TaWCo3Ni3 (Amm2)

TaWCo3Ni3 was built from TaMoCo3Ni3 (Amm2; itself made from TaMoCo6 by substitution) by replacing Mo by W.

How was it computed?
Our DFT code relaxed the cell in r2SCAN, with our DFT code's soft PAW datasets, plane waves to 500 eV, Gaussian smearing of 0.1 eV. A copy was also relaxed with the hybrid HSE06 (our DFT code) and PBEsol (our DFT code).

Computing times, on virtual CPUs of a shared AMD EPYC server
Method | k-points | One run
r2SCAN (our DFT code) | 9×8×8 | 1.9 min on 1 CPU
PBEsol (our DFT code) | 9×8×8 | 47 s on 1 CPU
rMS-RPBEl (VASP) | 9×8×8 | not given
r2SCAN+rVV10 (VASP) | 9×8×8 | not given
HSE06 (our DFT code) | 7×7×7 | 75 s on 6 CPUs
One run is the wall time to compute the 8-atom cell from scratch, at fixed geometry with those k-points, plus any analysis of its bands, orbitals and charges, which differs between methods.

The properties listed below are for a state with no moment on Co or Ni. HSE06 tends to make a metal's bands too wide and its moments too large, so a GGA is often nearer to measurement. The density of states is a broadened average over interpolated bands, and can be 20% or more from the value at the Fermi level itself.

Where are the atoms?
The crystal is orthorhombic (Amm2). Its primitive cell in POSCAR format:
TaWCo3Ni3
1.0
4.1207 0 0
0 2.5547 4.393
0 -2.5547 4.393
Co Ni W Ta
3 3 1 1
Direct
0 0.8439 0.3187
0 0.3187 0.8439
0.5 0.1625 0.1625
0 0.8393 0.8393
0.5 0.164 0.6731
0.5 0.6731 0.164
0 0.3328 0.3328
0.5 0.6658 0.6658

What does the calculation predict?
Property | Method and value
Formation energy (eV/atom) | r2SCAN gives −0.087, HSE06 gives 0.152, PBEsol gives −0.237
Volume per atom (Å³) | r2SCAN gives 11.56, HSE06 gives 11.43, PBEsol gives 11.47
Bulk modulus (GPa) | r2SCAN gives 276, HSE06 gives 281, PBEsol gives 279
Density of states at E_F (states/eV per atom) | r2SCAN gives 0.50, HSE06 gives 0.20, PBEsol gives 0.52
Shear modulus (GPa) | r2SCAN gives 124, HSE06 gives 129, PBEsol gives 127

It has no band gap in r2SCAN, and the states at the Fermi level are mainly Co d and Ni d. It has none in HSE06 either. The force field EAM disagrees on the shear modulus, giving 41 GPa.

What is known of its stability?
At 0 K, PBEsol finds no imaginary vibration at the zone centre.